Computed properties of MgMn4ZnSe6 (Amm2)

MgMn4ZnSe6 was derived from MgSe (P63mc) by replacing 83.3% of the Mg by Ca in an ordered pattern, then replacing Ca by Mn, then replacing 20% of the Mn by Zn in an ordered pattern.

Structure relaxed by r2SCAN in the program VASP. Also run on that structure: the hybrid HSE06 (VASP). Relaxed separately: PBEsol (Quantum ESPRESSO).

Computing times, on virtual CPUs of a shared Intel Xeon server
Method | k-points | One run
r2SCAN (VASP) | 6×5×5 | not given
PBEsol (Quantum ESPRESSO) | 6×5×5 | 4.6 min on 16 CPUs
HSE06 (VASP) | 4×3×3 | not given
PBEsol+DMFT (w2dynamics) | 6×6×6 | not given
One run is the wall time to compute the 12-atom cell from scratch, at fixed geometry with those k-points, plus any analysis of its bands, orbitals and charges, which differs between methods. DMFT's k-points and times are for primitive cells, which can have fewer atoms, and one run covers its bands and all the iterations of its loop.

A machine-learned potential finds that this structure, once disturbed, distorts and gains at least 44 meV per atom. The formation energy's elemental references include antiferromagnetic fcc Mn. The spins were started parallel, and another order may lie lower.

The crystal is orthorhombic (Amm2). Its primitive cell in extended XYZ format, in Å:
12
Lattice="0 0 5.6429 0.0148 7.6667 0 -6.6618 -3.8462 0" pbc="T T T"
Zn -6.655 -1.29 5.3
Mn -4.431 2.547 5.3
Mn -2.221 -1.282 5.3
Mn -4.456 -2.555 2.478
Mn -6.652 1.248 2.478
Mg -2.202 1.281 2.478
Se -6.653 -1.288 2.478
Se -4.443 2.548 2.478
Se -2.211 6.374 2.478
Se -4.501 -2.526 5.3
Se -2.147 1.313 5.3
Se -6.648 1.194 5.3

Property | r2SCAN | HSE06 | PBEsol
Band gap (eV) | 0.47 | 1.23 | 0.00
Formation energy (eV/atom) | −0.909 | n/a | −0.400
Spin moment per atom (μB) | 1.67 | 1.67 | 1.64
Volume per atom (Å³) | 23.99 | n/a | 22.94

In r2SCAN the valence edge is mainly Se p and Mn d; the conduction edge is mainly Mn s and Zn s. Dynamical mean-field theory (PBEsol+DMFT in w2dynamics; U = 6 eV and J = 0.76 eV on Mn d; a static U of 3 eV on Se p) describes the paramagnet at 600 K. Such results depend on U and J, and a gap is typically 0.6 eV off. The paramagnet is an insulator, whose gap is set by a wide band with few states. It has a gap of about 1.6 eV and unscreened d moments of up to 4.8 μB.

At 0 K, the machine-learned potential SevenNet-0 finds a vibration that is very soft or unstable.